Relaxed structures: Sr5Pt2Sn

The amount of Ca in Sr5Pt2Sn was varied, by putting it in place of one Sr atom (3-fold site) in cells of 32 and 16 atoms. In each cell the atoms and the lattice relaxed.

Sr5Pt2Sn (I4/mcm), relaxed in HSE12:
{"group": "I4/mcm", "cell": {"a": 8.287, "c": 15.4}, "sites": [["Pt", "8h", 0.1195, 0.3805, 0], ["Sn", "4a", 0, 0, 0.25], ["Sr", "4c", 0, 0, 0], ["Sr", "16l", 0.1722, 0.3278, 0.3659]]}

Ca substituting for Sr (3-fold site) in Sr5Pt2Sn (I4/mcm), 5% Ca, relaxed in r2SCAN:
32
Lattice="-4.1148 4.1087 7.6614 4.1087 -4.1148 7.6614 8.2404 8.2404 -0.0066" pbc="T T T"
Sr -0.001 0.001 0.003
Sr 4.105 4.123 0.021
Sr 5.535 6.82 2.046
Sr 2.685 1.435 2.06
Sn 4.081 4.139 3.793
Sn 8.232 8.239 3.829
Sr 2.701 -1.411 5.619
Sr 5.535 1.423 5.599
Sr 1.423 2.7 5.602
Sr 6.803 5.538 5.597
Sr 2.678 6.79 5.584
Sr 5.54 9.651 5.602
Pt 5.118 -0.944 7.689
Sr -0.002 -0.004 7.665
Pt 3.168 1.006 7.689
Pt -0.985 3.127 7.663
Pt 7.23 3.118 7.674
Sr 4.119 4.102 7.683
Pt 0.979 5.091 7.667
Pt 9.211 5.099 7.651
Pt 5.098 7.247 7.655
Pt 3.136 9.21 7.655
Ca 5.553 1.441 9.634
Sr 2.72 -1.392 9.729
Sr 1.432 2.682 9.722
Sr 6.817 5.532 9.708
Sr 2.697 6.809 9.712
Sr 5.541 9.653 9.719
Sn 4.136 4.078 11.455
Sn 8.236 8.229 11.49
Sr 2.697 1.42 13.263
Sr 5.535 6.8 13.258

Ca substituting for Sr (3-fold site) in Sr5Pt2Sn (I4/mcm), 5% Ca, relaxed in PBEsol:
32
Lattice="-4.0693 4.0586 7.5577 4.0586 -4.0693 7.5577 8.1383 8.1383 -0.0115" pbc="T T T"
Sr -0.001 0.001 0.005
Sr 4.058 4.07 0.014
Sr 2.663 1.405 2.03
Sr 5.458 6.743 2.016
Sn 4.028 4.086 3.739
Sn 8.131 8.133 3.773
Sr 2.674 -1.39 5.546
Sr 5.459 1.395 5.522
Sr 1.394 2.673 5.526
Sr 6.727 5.458 5.521
Sr 2.652 6.716 5.507
Sr 5.46 9.524 5.522
Pt 9.106 5.042 7.547
Pt 5.04 7.149 7.548
Pt 3.085 9.104 7.548
Pt 5.062 -0.948 7.582
Sr -0.004 -0.006 7.562
Pt 3.116 0.998 7.582
Pt -0.985 3.079 7.558
Pt 7.132 3.068 7.566
Sr 4.064 4.053 7.572
Pt 0.973 5.037 7.561
Ca 5.475 1.411 9.496
Sr 2.692 -1.372 9.598
Sr 1.4 2.658 9.587
Sr 6.737 5.453 9.574
Sr 2.667 6.731 9.577
Sr 5.461 9.525 9.579
Sn 4.081 4.022 11.296
Sn 8.128 8.125 11.331
Sr 2.668 1.389 13.084
Sr 5.453 6.722 13.079

Ca substituting for Sr (3-fold site) in Sr5Pt2Sn (I4/mcm), 5% Ca, relaxed in HSE12:
32
Lattice="-4.1291 4.1276 7.6805 4.1276 -4.1291 7.6805 8.2747 8.2747 -0.0016" pbc="T T T"
Sr 0 0.003 0.003
Sr 4.119 4.139 0.023
Sr 2.701 1.438 2.067
Sr 5.555 6.852 2.054
Sn 4.105 4.157 3.81
Sn 8.263 8.273 3.839
Sr 2.718 -1.41 5.629
Sr 5.554 1.426 5.62
Sr 1.426 2.715 5.613
Sr 6.838 5.562 5.612
Sr 2.696 6.825 5.601
Sr 5.56 9.689 5.619
Pt 5.143 -0.947 7.711
Sr 0.003 -0.001 7.684
Pt 3.182 1.014 7.711
Pt -0.987 3.141 7.682
Pt 7.264 3.136 7.693
Sr 4.138 4.118 7.703
Pt 0.987 5.115 7.688
Pt 9.254 5.126 7.67
Pt 5.122 7.278 7.678
Pt 3.149 9.251 7.678
Ca 5.574 1.445 9.677
Sr 1.438 2.701 9.748
Sr 6.851 5.554 9.734
Sr 2.713 6.842 9.742
Sr 5.564 9.692 9.747
Sr 2.74 -1.389 9.757
Sn 4.157 4.104 11.491
Sn 8.272 8.263 11.519
Sr 2.714 1.425 13.294
Sr 5.561 6.837 13.292

Ca substituting for Sr (3-fold site) in Sr5Pt2Sn (I4/mcm), 5% Ca, relaxed in HSE06:
32
Lattice="-4.1316 4.1271 7.6829 4.1271 -4.1316 7.6829 8.2741 8.2741 -0.0049" pbc="T T T"
Sr -0.001 0.002 0.004
Sr 4.121 4.139 0.021
Sr 2.702 1.436 2.065
Sr 5.554 6.852 2.052
Sn 4.102 4.156 3.808
Sn 8.264 8.271 3.839
Sr 2.718 -1.412 5.634
Sr 5.553 1.424 5.621
Sr 1.424 2.715 5.617
Sr 6.837 5.558 5.615
Sr 2.695 6.824 5.602
Sr 5.558 9.687 5.619
Pt 5.142 -0.95 7.712
Sr 0 -0.003 7.687
Pt 3.179 1.012 7.712
Pt -0.99 3.139 7.684
Pt 7.261 3.132 7.694
Sr 4.136 4.118 7.704
Pt 0.985 5.115 7.689
Pt 9.253 5.124 7.672
Pt 5.121 7.276 7.677
Pt 3.146 9.25 7.677
Ca 5.572 1.443 9.67
Sr 1.434 2.7 9.748
Sr 6.85 5.551 9.735
Sr 2.712 6.841 9.74
Sr 5.56 9.69 9.745
Sr 2.739 -1.391 9.759
Sn 4.153 4.1 11.491
Sn 8.269 8.262 11.521
Sr 2.713 1.422 13.3
Sr 5.556 6.835 13.298

Ca substituting for Sr (3-fold site) in Sr5Pt2Sn (I4/mcm), 10% Ca, relaxed in r2SCAN:
16
Lattice="0.0209 8.2117 -0.0072 8.2117 0.0209 -0.0072 4.123 4.123 -7.6425" pbc="T T T"
Sr 4.124 4.109 -7.616
Pt 9.201 5.105 -7.643
Pt 5.131 7.283 -7.619
Sr 8.225 8.24 -7.623
Pt 11.399 9.247 -7.626
Pt 7.245 11.341 -7.632
Ca 5.569 9.664 -5.67
Sr 6.807 5.55 -5.594
Sr 10.951 6.856 -5.589
Sr 9.666 10.923 -5.601
Sn 4.134 4.082 -3.854
Sn 8.198 8.25 -3.861
Sr 2.69 1.423 -2.06
Sr 6.791 2.696 -2.064
Sr 1.427 5.522 -2.057
Sr 5.54 6.806 -2.067

Ca substituting for Sr (3-fold site) in Sr5Pt2Sn (I4/mcm), 10% Ca, relaxed in PBEsol:
16
Lattice="0.0133 8.1152 -0.012 8.1152 0.0133 -0.012 4.0754 4.0754 -7.5453" pbc="T T T"
Sr 4.075 4.066 -7.521
Pt 9.102 5.051 -7.547
Pt 5.075 7.187 -7.526
Sr 8.13 8.14 -7.533
Pt 11.251 9.139 -7.538
Pt 7.148 11.199 -7.543
Ca 5.492 9.543 -5.61
Sr 6.735 5.472 -5.525
Sr 10.827 6.776 -5.523
Sr 9.537 10.8 -5.537
Sn 4.085 4.029 -3.807
Sn 8.093 8.149 -3.819
Sr 2.665 1.396 -2.032
Sr 6.718 2.667 -2.038
Sr 1.399 5.45 -2.036
Sr 5.46 6.729 -2.044

Ca substituting for Sr (3-fold site) in Sr5Pt2Sn (I4/mcm), 10% Ca, relaxed in HSE12:
16
Lattice="0.0271 8.2482 -0.0035 8.2482 0.0271 -0.0035 4.141 4.141 -7.6543" pbc="T T T"
Pt 9.245 5.134 -7.655
Pt 5.157 7.313 -7.628
Sr 8.263 8.28 -7.633
Pt 11.451 9.295 -7.631
Pt 7.284 11.395 -7.643
Sr 4.169 12.373 -7.633
Ca 5.592 9.702 -5.66
Sr 6.843 5.573 -5.601
Sr 11.008 6.897 -5.589
Sr 9.71 10.981 -5.604
Sn 4.15 4.104 -3.857
Sn 8.242 8.288 -3.86
Sr 2.705 1.427 -2.067
Sr 6.829 2.719 -2.065
Sr 1.43 5.54 -2.057
Sr 5.565 6.843 -2.07

Ca substituting for Sr (3-fold site) in Sr5Pt2Sn (I4/mcm), 10% Ca, relaxed in HSE06:
16
Lattice="0.0233 8.2481 -0.006 8.2481 0.0233 -0.006 4.1414 4.1414 -7.6606" pbc="T T T"
Pt 9.245 5.132 -7.662
Pt 7.28 11.393 -7.652
Pt 5.156 7.313 -7.636
Sr 8.262 8.278 -7.641
Pt 11.448 9.292 -7.642
Sr 4.166 12.375 -7.641
Ca 5.589 9.702 -5.675
Sr 6.843 5.57 -5.607
Sr 11.007 6.894 -5.599
Sr 9.706 10.979 -5.613
Sn 4.151 4.102 -3.862
Sn 8.237 8.286 -3.868
Sr 2.706 1.425 -2.066
Sr 6.828 2.716 -2.068
Sr 1.428 5.541 -2.06
Sr 5.561 6.842 -2.072
